Relaxed structures: Nb3B4

Films of Nb3B4 with (010) faces were cut to different thicknesses. Each has the bulk's composition, and bare surfaces. The in-plane lattice was held at the bulk's, and all atoms relaxed.

Nb3B4 (Immm), relaxed in r2SCAN+rVV10:
{"group": "Immm", "cell": {"a": 3.141, "b": 3.297, "c": 14.078}, "sites": [["B", "4i", 0, 0, 0.4358], ["B", "4j", 0, 0.5, 0.1323], ["Nb", "2a", 0, 0, 0], ["Nb", "4j", 0, 0.5, 0.315]]}

The (010) surface of Nb3B4 (Immm), 4.9 Å film, relaxed in r2SCAN:
21
Lattice="14.0974 0 0 0 3.1445 0 0 0 16.2782" pbc="T T F"
B 0.894 1.572 6.515
B 13.203 1.572 6.515
B 1.765 0 6.625
Nb 4.429 0 6.577
Nb 9.669 0 6.577
B 12.333 0 6.625
Nb 7.049 1.572 6.65
Nb 0 0 8.139
B 6.13 0 8.139
B 7.967 0 8.139
Nb 2.655 1.572 8.139
B 5.16 1.572 8.139
B 8.937 1.572 8.139
Nb 11.442 1.572 8.139
Nb 7.049 1.572 9.628
B 1.765 0 9.653
Nb 4.429 0 9.701
Nb 9.669 0 9.701
B 12.333 0 9.653
B 0.894 1.572 9.763
B 13.203 1.572 9.763

The (010) surface of Nb3B4 (Immm), 4.9 Å film, relaxed in PBEsol:
21
Lattice="14.0357 0 0 0 3.1313 0 0 0 16.2782" pbc="T T F"
B 0.891 1.566 6.535
B 13.145 1.566 6.535
B 1.765 0 6.64
Nb 4.404 0 6.589
Nb 9.632 0 6.589
B 12.27 0 6.64
Nb 7.018 1.566 6.664
Nb 0 0 8.139
B 6.103 0 8.139
B 7.932 0 8.139
Nb 2.647 1.566 8.139
B 5.135 1.566 8.139
B 8.901 1.566 8.139
Nb 11.389 1.566 8.139
B 1.765 0 9.638
B 12.27 0 9.638
Nb 7.018 1.566 9.614
Nb 4.404 0 9.689
Nb 9.632 0 9.689
B 0.891 1.566 9.743
B 13.145 1.566 9.743

The (010) surface of Nb3B4 (Immm), 4.9 Å film, relaxed in r2SCAN+rVV10:
21
Lattice="14.0785 0 0 0 3.1408 0 0 0 16.2782" pbc="T T F"
B 0.894 1.57 6.514
B 13.185 1.57 6.514
B 1.765 0 6.624
Nb 4.423 0 6.576
Nb 9.656 0 6.576
B 12.313 0 6.624
Nb 7.039 1.57 6.649
Nb 0 0 8.139
B 6.122 0 8.139
B 7.956 0 8.139
Nb 2.652 1.57 8.139
B 5.152 1.57 8.139
B 8.926 1.57 8.139
Nb 11.426 1.57 8.139
Nb 7.039 1.57 9.63
B 1.765 0 9.654
Nb 4.423 0 9.703
Nb 9.656 0 9.703
B 12.313 0 9.654
B 0.894 1.57 9.764
B 13.185 1.57 9.764

The (010) surface of Nb3B4 (Immm), 6.6 Å film, relaxed in r2SCAN:
28
Lattice="14.0974 0 0 0 3.1445 0 0 0 17.9174" pbc="T T F"
B 0.876 1.572 6.503
B 13.222 1.572 6.503
B 1.735 0 6.632
Nb 4.437 0 6.55
Nb 9.661 0 6.55
B 12.362 0 6.632
Nb 7.049 1.572 6.603
B 6.133 0 8.086
B 7.965 0 8.086
Nb 2.618 1.572 8.107
B 5.175 1.572 8.098
B 8.922 1.572 8.098
Nb 11.48 1.572 8.107
Nb 0 0 8.231
Nb 7.049 1.572 9.687
B 1.873 0 9.819
Nb 4.431 0 9.81
Nb 9.666 0 9.81
B 12.224 0 9.819
B 0.916 1.572 9.831
B 13.181 1.572 9.831
Nb 0 0 11.314
B 5.313 1.572 11.285
B 8.784 1.572 11.285
B 6.173 0 11.415
B 7.924 0 11.415
Nb 2.612 1.572 11.367
Nb 11.485 1.572 11.367

The (010) surface of Nb3B4 (Immm), 6.6 Å film, relaxed in PBEsol:
28
Lattice="14.0357 0 0 0 3.1313 0 0 0 17.9174" pbc="T T F"
B 0.876 1.566 6.529
B 13.16 1.566 6.529
Nb 4.406 0 6.566
Nb 9.63 0 6.566
Nb 7.018 1.566 6.622
B 1.74 0 6.651
B 12.296 0 6.651
B 6.105 0 8.093
B 7.931 0 8.093
Nb 2.608 1.566 8.122
B 5.149 1.566 8.099
B 8.887 1.566 8.099
Nb 11.428 1.566 8.122
Nb 0 0 8.228
Nb 7.018 1.566 9.689
B 1.869 0 9.818
Nb 4.41 0 9.795
Nb 9.626 0 9.795
B 12.167 0 9.818
B 0.913 1.566 9.824
B 13.123 1.566 9.824
Nb 0 0 11.295
B 5.278 1.566 11.267
B 8.758 1.566 11.267
B 6.142 0 11.388
B 7.894 0 11.388
Nb 2.612 1.566 11.351
Nb 11.424 1.566 11.351

The (010) surface of Nb3B4 (Immm), 6.6 Å film, relaxed in r2SCAN+rVV10:
28
Lattice="14.0785 0 0 0 3.1408 0 0 0 17.9174" pbc="T T F"
Nb 4.427 0 6.55
Nb 9.652 0 6.55
B 0.876 1.57 6.503
B 13.203 1.57 6.503
B 1.737 0 6.632
B 12.341 0 6.632
Nb 7.039 1.57 6.604
B 6.124 0 8.087
B 7.954 0 8.087
Nb 2.615 1.57 8.112
B 5.167 1.57 8.098
B 8.912 1.57 8.098
Nb 11.463 1.57 8.112
Nb 0 0 8.23
Nb 7.039 1.57 9.687
B 1.872 0 9.819
Nb 4.424 0 9.805
Nb 9.654 0 9.805
B 12.206 0 9.819
B 0.915 1.57 9.83
B 13.164 1.57 9.83
Nb 0 0 11.313
B 5.302 1.57 11.286
B 8.776 1.57 11.286
B 6.164 0 11.415
B 7.915 0 11.415
Nb 2.613 1.57 11.368
Nb 11.466 1.57 11.368

The (010) surface of Nb3B4 (Immm), 8.2 Å film, relaxed in r2SCAN:
35
Lattice="14.0974 0 0 0 3.1445 0 0 0 19.5565" pbc="T T F"
Nb 4.459 0 6.547
Nb 9.639 0 6.547
B 0.881 1.572 6.476
B 13.216 1.572 6.476
B 1.742 0 6.605
B 12.355 0 6.605
Nb 7.049 1.572 6.612
B 6.142 0 8.107
B 7.955 0 8.107
Nb 2.627 1.572 8.09
B 5.172 1.572 8.111
B 8.925 1.572 8.111
Nb 11.471 1.572 8.09
Nb 0 0 8.208
B 1.856 0 9.778
Nb 4.455 0 9.778
Nb 9.642 0 9.778
B 12.241 0 9.778
B 0.917 1.572 9.778
Nb 7.049 1.572 9.778
B 13.181 1.572 9.778
Nb 0 0 11.349
B 6.142 0 11.449
B 7.955 0 11.449
B 5.172 1.572 11.446
B 8.925 1.572 11.446
Nb 2.627 1.572 11.466
Nb 11.471 1.572 11.466
Nb 7.049 1.572 12.944
B 1.742 0 12.951
Nb 4.459 0 13.01
Nb 9.639 0 13.01
B 12.355 0 12.951
B 0.881 1.572 13.081
B 13.216 1.572 13.081

The (010) surface of Nb3B4 (Immm), 8.2 Å film, relaxed in PBEsol:
35
Lattice="14.0357 0 0 0 3.1313 0 0 0 19.5565" pbc="T T F"
B 0.882 1.566 6.51
B 13.153 1.566 6.51
B 1.748 0 6.628
Nb 4.429 0 6.569
Nb 9.607 0 6.569
B 12.288 0 6.628
Nb 7.018 1.566 6.636
B 6.113 0 8.12
B 7.923 0 8.12
Nb 2.618 1.566 8.11
B 5.145 1.566 8.119
B 8.89 1.566 8.119
Nb 11.418 1.566 8.11
Nb 0 0 8.209
B 1.853 0 9.778
Nb 4.435 0 9.778
Nb 9.6 0 9.778
B 12.183 0 9.778
B 0.912 1.566 9.778
Nb 7.018 1.566 9.778
B 13.123 1.566 9.778
Nb 0 0 11.347
B 6.113 0 11.437
B 7.923 0 11.437
Nb 2.618 1.566 11.447
B 5.145 1.566 11.438
B 8.89 1.566 11.438
Nb 11.418 1.566 11.447
B 1.748 0 12.928
B 12.288 0 12.928
Nb 7.018 1.566 12.92
Nb 4.429 0 12.988
Nb 9.607 0 12.988
B 0.882 1.566 13.046
B 13.153 1.566 13.046

The (010) surface of Nb3B4 (Immm), 8.2 Å film, relaxed in r2SCAN+rVV10:
35
Lattice="14.0785 0 0 0 3.1408 0 0 0 19.5565" pbc="T T F"
Nb 4.449 0 6.548
Nb 9.629 0 6.548
B 0.882 1.57 6.477
B 13.197 1.57 6.477
B 1.744 0 6.605
B 12.334 0 6.605
Nb 7.039 1.57 6.615
B 6.134 0 8.109
B 7.945 0 8.109
Nb 2.623 1.57 8.095
B 5.164 1.57 8.113
B 8.915 1.57 8.113
Nb 11.455 1.57 8.095
Nb 0 0 8.208
B 1.856 0 9.778
Nb 4.447 0 9.778
Nb 9.631 0 9.778
B 12.223 0 9.778
B 0.915 1.57 9.778
Nb 7.039 1.57 9.778
B 13.164 1.57 9.778
Nb 0 0 11.349
B 6.134 0 11.447
B 7.945 0 11.447
B 5.164 1.57 11.444
B 8.915 1.57 11.444
Nb 2.623 1.57 11.462
Nb 11.455 1.57 11.462
Nb 7.039 1.57 12.942
B 1.744 0 12.951
Nb 4.449 0 13.009
Nb 9.629 0 13.009
B 12.334 0 12.951
B 0.882 1.57 13.08
B 13.197 1.57 13.08
